Relaxed structures: W2S3Te

One point defect at a time was put into W2S3Te: S vacancy (site 3 of 3); Cu interstitial. The perfect cell has 24 atoms. Its lattice was held, and the atoms relaxed.

A neutral S vacancy (site 3 of 3) in W2S3Te (P3m1), 24-atom cell, spin-polarized, relaxed in PBE+D3(BJ) (GPAW):
{"group": "P3m1", "cell": {"a": 6.463, "c": 12.514}, "sites": [["S", "1a", 0, 0, 0.1202], ["S", "1b", "1/3", "2/3", 0.8889], ["S", "3d", 0.0018, 0.5009, 0.367], ["S", "3d", 0.3337, 0.1668, 0.8891], ["S", "3d", 0.5029, 0.0058, 0.1212], ["Te", "1b", "1/3", "2/3", 0.6113], ["Te", "3d", 0.3325, 0.1662, 0.6111], ["W", "1a", 0, 0, 0.7682], ["W", "1b", "1/3", "2/3", 0.2438], ["W", "3d", 0.326, 0.163, 0.2441], ["W", "3d", 0.5001, 0.0001, 0.7676]]}

A neutral Cu interstitial in W2S3Te (P3m1), 24-atom cell, spin-polarized, relaxed in PBE+D3(BJ) (GPAW):
{"group": "P3m1", "cell": {"a": 6.463, "c": 12.514}, "sites": [["Cu", "1b", "1/3", "2/3", 0.4381], ["S", "1a", 0, 0, 0.1007], ["S", "1a", 0, 0, 0.3536], ["S", "1b", "1/3", "2/3", 0.8862], ["S", "3d", 0.0005, 0.5003, 0.1042], ["S", "3d", 0.3301, 0.1651, 0.8905], ["S", "3d", 0.5077, 0.0155, 0.3504], ["Te", "1b", "1/3", "2/3", 0.6268], ["Te", "3d", 0.3327, 0.1664, 0.6081], ["W", "1a", 0, 0, 0.7665], ["W", "1b", "1/3", "2/3", 0.2264], ["W", "3d", 0.3245, 0.1623, 0.2266], ["W", "3d", 0.5061, 0.0123, 0.7688]]}
